Relaxed structures: MoCo3

The amount of W in MoCo3 was varied, by putting it in place of one Mo atom in cells of 24 and 16 atoms. In each cell the atoms and the lattice relaxed.

W substituting for Mo in MoCo3 (P63/mmc), 16.7% W, spin-polarized, relaxed in PBEsol:
{"group": "R32", "cell": {"a": 8.729, "c": 12.1}, "sites": [["Co", "9d", 0, 0.5047, 0], ["Co", "9e", 0, 0.8285, 0.5], ["Co", "18f", 0, 0.8283, 0.8331], ["Co", "18f", 0.0002, 0.5048, 0.3333], ["Mo", "6c", 0, 0, 0.3333], ["Mo", "9e", 0, 0.3332, 0.5], ["W", "3a", 0, 0, 0]]}

W substituting for Mo in MoCo3 (P63/mmc), 16.7% W, spin-polarized, relaxed in r2SCAN (doubtful):
{"group": "R32", "cell": {"a": 8.744, "c": 12.339}, "sites": [["Co", "9d", 0, 0.5035, 0], ["Co", "9e", 0, 0.8298, 0.5], ["Co", "18f", 0, 0.8296, 0.8333], ["Co", "18f", 0.0001, 0.5035, 0.3333], ["Mo", "6c", 0, 0, 0.3333], ["Mo", "9e", 0, 0.3331, 0.5], ["W", "3a", 0, 0, 0]]}

W substituting for Mo in MoCo3 (P63/mmc), 25% W, spin-polarized, relaxed in PBEsol:
{"group": "P-6m2", "cell": {"a": 5.041, "c": 8.067}, "sites": [["Co", "3j", 0.5046, 0.0091, 0], ["Co", "3k", 0.5048, 0.0096, 0.5], ["Co", "6n", 0.3436, 0.1718, 0.2503], ["Mo", "1b", 0, 0, 0.5], ["Mo", "2h", "1/3", "2/3", 0.2503], ["W", "1a", 0, 0, 0]]}

W substituting for Mo in MoCo3 (P63/mmc), 25% W, spin-polarized, relaxed in r2SCAN (doubtful):
{"group": "P-6m2", "cell": {"a": 5.048, "c": 8.225}, "sites": [["Co", "3j", 0.5033, 0.0067, 0], ["Co", "3k", 0.5036, 0.0072, 0.5], ["Co", "6n", 0.3408, 0.1704, 0.2501], ["Mo", "1b", 0, 0, 0.5], ["Mo", "2h", "1/3", "2/3", 0.2503], ["W", "1a", 0, 0, 0]]}
